Tetragonal BaAuPdGe2 from first principles

BaAuPdGe2 was modelled from BaAuAgGe2 (I-4m2) by replacing Ag by Pd.

We optimised the atoms and lattice with plane-wave r2SCAN in VASP, keeping the symmetry. For comparison we relaxed it with PBEsol (Quantum ESPRESSO) and the machine-learned potential SevenNet-0.

Computing times, on virtual CPUs of a shared Intel Xeon server
Method | k-points | One run
r2SCAN (VASP) | 9×9×9 | not given
r2SCAN (GPAW) | 9×9×9 | 4.2 min on 8 CPUs
PBEsol (Quantum ESPRESSO) | 9×9×9 | not given
rSCAN (VASP) | 9×9×9 | not given
TM (VASP) | 9×9×9 | not given
SevenNet-0 | n/a | under 1 s on 1 CPU
One run is the wall time to compute the 5-atom cell from scratch, at fixed geometry with those k-points, plus any analysis of its bands, orbitals and charges, which differs between methods.

The density of states is a broadened average over interpolated bands, and can be 20% or more from the value at the Fermi level itself.

Tetragonal, I-4m2 (No. 119), with a = 4.595 Å, c = 10.481 Å
Ge 4e (0, 0, 0.3684)
Pd 2c (0, 1/2, 1/4)
Ba 2a (0, 0, 0)
Au 2d (1/2, 0, 1/4)

Method | Formation energy (eV/atom) | Volume per atom (Å³) | Density of states at E_F (states/eV per atom)
r2SCAN | −0.594 | 22.13 | 0.54
PBEsol | −0.590 | 21.46 | 0.57
SevenNet-0 | −0.605 | 22.69 | n/a

It has no band gap in r2SCAN.

At 0 K, SevenNet-0 finds it unstable, with imaginary vibration at the zone centre (down to 40i cm⁻¹).